Computed properties of Sc4GeAlC2 (P-6m2)

This crystal was modelled from Zr4GaAlC2 (P-6m2; itself made from Ti2AlC by substitution) by replacing Ga by Ge, then replacing Zr by Sc.

VASP relaxed the cell in PBE, with PBE PAW potentials (C, Al, Sc_sv, Ge_d), a 520 eV cutoff, Gaussian smearing of 0.1 eV. A copy was also relaxed with the machine-learned potential SevenNet-l3i5.

Computing times, on virtual CPUs of a shared server
Method | k-points | One run
PBE (VASP) | 13×13×3 | 3.5 min on 1 CPU
SevenNet-l3i5 | n/a | under 1 s on 1 CPU
One run is the wall time to compute the 8-atom cell from scratch, at fixed geometry with those k-points, plus any analysis of its bands, orbitals and charges, which differs between methods.

A machine-learned potential finds that this structure, once disturbed, distorts and gains at least 6 meV per atom. The density of states is a broadened average over interpolated bands, and can be 20% or more from the value at the Fermi level itself. The formation energy's elemental references include diamond-cubic C.

Formation energy (eV/atom): PBE gives −0.577, SevenNet-l3i5 gives −0.580
Volume per atom (Å³): PBE gives 17.29, SevenNet-l3i5 gives 17.24
Bulk modulus (GPa): SevenNet-l3i5 gives 98
Density of states at E_F (states/eV per atom): PBE gives 0.43

It has no band gap in PBE, and the states at the Fermi level are mainly Sc d.

At 0 K, SevenNet-l3i5 finds it unstable, with imaginary vibration in a supercell of 32 atoms (down to 59i cm⁻¹).

data_Sc4GeAlC2
_symmetry_space_group_name_H-M 'P-6m2'
_symmetry_Int_Tables_number 187
_cell_length_a 3.31
_cell_length_b 3.31
_cell_length_c 14.577
_cell_angle_alpha 90
_cell_angle_beta 90
_cell_angle_gamma 120
loop_
_atom_site_label
_atom_site_fract_x
_atom_site_fract_y
_atom_site_fract_z
C1 0.3333 0.6667 0.242
Al1 0.6667 0.3333 0.5
Ge1 0 0 0
Sc1 0.6667 0.3333 0.157
Sc2 0 0 0.327